Relaxed structures: CaLa2SnO6

In CaLa2SnO6, one Sn atom in 4 was replaced by In, Sb or Bi. All runs used one cell of 40 atoms, in which the atoms and the lattice relaxed.

CaLa2SnO6 (R-3), relaxed in PBE (VASP):
{"group": "R-3", "cell": {"a": 6.011, "c": 14.383}, "sites": [["Ca", "3b", 0, 0, 0.5], ["La", "6c", 0, 0, 0.2318], ["O", "18f", 0.0353, 0.408, 0.7536], ["Sn", "3a", 0, 0, 0]]}

In substituting for Sn in CaLa2SnO6 (R-3), 1 in 4, relaxed in PBE (VASP):
{"group": "R-3", "cell": {"a": 12.049, "c": 14.488}, "sites": [["Ca", "3b", 0, 0, 0.5], ["Ca", "9d", 0, 0.5, 0.5], ["In", "3a", 0, 0, 0], ["La", "6c", 0, 0, 0.2255], ["La", "18f", 0, 0.5011, 0.2314], ["O", "18f", 0.0151, 0.3138, 0.2501], ["O", "18f", 0.017, 0.8653, 0.9084], ["O", "18f", 0.0195, 0.8147, 0.2456], ["O", "18f", 0.0402, 0.1864, 0.4221], ["Sn", "9e", 0, 0.5, 0]]}

Sb substituting for Sn in CaLa2SnO6 (R-3), 1 in 4, spin-polarized, relaxed in PBE (VASP):
{"group": "R-3", "cell": {"a": 12.054, "c": 14.465}, "sites": [["Ca", "3b", 0, 0, 0.5], ["Ca", "9d", 0, 0.5, 0.5], ["La", "6c", 0, 0, 0.2323], ["La", "18f", 0.0016, 0.5008, 0.2303], ["O", "18f", 0.0176, 0.3145, 0.2473], ["O", "18f", 0.018, 0.8676, 0.9106], ["O", "18f", 0.0186, 0.8145, 0.2461], ["O", "18f", 0.0384, 0.1845, 0.4206], ["Sb", "3a", 0, 0, 0], ["Sn", "9e", 0, 0.5, 0]]}

Bi substituting for Sn in CaLa2SnO6 (R-3), 1 in 4, spin-polarized, relaxed in PBE (VASP):
{"group": "R-3", "cell": {"a": 12.097, "c": 14.598}, "sites": [["Bi", "3a", 0, 0, 0], ["Ca", "3b", 0, 0, 0.5], ["Ca", "9d", 0, 0.5, 0.5], ["La", "6c", 0, 0, 0.2331], ["La", "18f", 0.0039, 0.5016, 0.2278], ["O", "18f", 0.0152, 0.8626, 0.9059], ["O", "18f", 0.0178, 0.3155, 0.248], ["O", "18f", 0.0193, 0.8149, 0.2465], ["O", "18f", 0.0396, 0.1847, 0.421], ["Sn", "9e", 0, 0.5, 0]]}
